Relaxed structures: Ge2SiC

One point defect at a time was put into Ge2SiC: C vacancy (site 1 of 2); Ge vacancy (next to 4 Ge). The perfect cell has 32 atoms. Its lattice was held, and the atoms relaxed.

Ge2SiC (Cm), relaxed in PBEsol (GPAW):
{"group": "Cm", "cell": {"a": 11.625, "b": 3.549, "c": 6.297, "beta": 99.3}, "sites": [["C", "2a", 0.2497, 0.5, 0.274], ["C", "2a", 0.4974, 0, 0.4626], ["Ge", "2a", 0.0401, 0, 0.635], ["Ge", "2a", 0.2471, 0, 0.7477], ["Ge", "2a", 0.3041, 0.5, 0.9898], ["Ge", "2a", 0.3217, 0, 0.4127], ["Si", "2a", 0.0079, 0, 0.0064], ["Si", "2a", 0.082, 0.5, 0.2219]]}

A neutral C vacancy (site 1 of 2) in Ge2SiC (Cm), 32-atom cell, relaxed in PBEsol (GPAW):
31
Lattice="5.8127 -5.3232 0.0189 4.7752 1.7744 6.2302 -6.8502 -1.7744 6.1923" pbc="T T T"
Si 0.725 -1.774 1.367
C 2.6 -1.801 1.736
Ge 3.299 -3.576 2.575
C 5.293 -3.642 2.869
C -0.499 -1.769 2.869
Ge 5.554 -1.743 3.698
Ge -0.193 -3.517 3.962
Ge -0.237 -0.03 3.967
Ge -3.827 -1.765 4.635
Ge 2.107 -3.56 4.671
Ge 2.043 0.002 4.677
Si -6.699 -1.767 6.119
Si 4.952 -1.771 6.139
Ge 2.504 -5.336 6.228
Ge 8.366 -3.555 6.202
Ge -3.321 -3.538 6.177
Ge 2.582 -1.763 6.176
Si -0.964 -3.481 6.299
Si -0.961 -0.089 6.326
Si -0.322 -5.345 7.593
Si 5.499 -3.527 7.588
Si -0.246 -1.792 7.816
C 7.39 -3.563 7.941
C 1.652 -1.762 7.94
C 1.551 -5.29 7.958
Ge 2.285 -3.522 8.818
Ge 2.282 0.006 8.823
Ge -3.446 -1.778 8.886
C 4.281 -3.457 9.079
Ge -1.315 -0.019 9.918
Ge 0.973 -3.548 10.867

A neutral Ge vacancy (next to 4 Ge) in Ge2SiC (Cm), 32-atom cell, relaxed in PBEsol (GPAW):
31
Lattice="5.8127 -5.3232 0.0189 4.7752 1.7744 6.2302 -6.8502 -1.7744 6.1923" pbc="T T T"
Si 0.016 -0.028 0.038
Si 0.731 -1.824 1.333
C 2.615 -1.826 1.69
Ge 3.355 -3.576 2.586
C 5.358 -3.536 2.866
C -0.465 -1.781 2.857
Ge 0.228 0.002 3.831
Ge -0.148 -3.537 3.93
Ge 5.596 -1.786 3.97
Ge 2.137 -3.294 4.685
Ge -3.748 -1.776 4.698
Ge 2.615 -5.213 6.113
Ge -3.298 -3.667 6.126
Ge 8.233 -3.982 6.199
Si -0.949 -3.508 6.225
Si 4.758 -1.798 6.248
Ge 2.39 -1.335 6.194
Si -0.773 0.009 6.168
Si -0.319 -5.297 7.522
Si 5.493 -3.552 7.629
Si -0.37 -1.748 7.645
C 1.595 -5.299 7.851
C 7.389 -3.553 7.992
C 1.543 -1.746 8
Ge 2.253 -3.542 8.791
Ge -3.745 -1.778 8.753
Ge 2.287 0.024 8.897
C 4.252 -3.559 9.112
C -1.682 -1.767 9.137
Ge -1.268 -0.001 10.178
Ge 1.041 -3.802 10.898
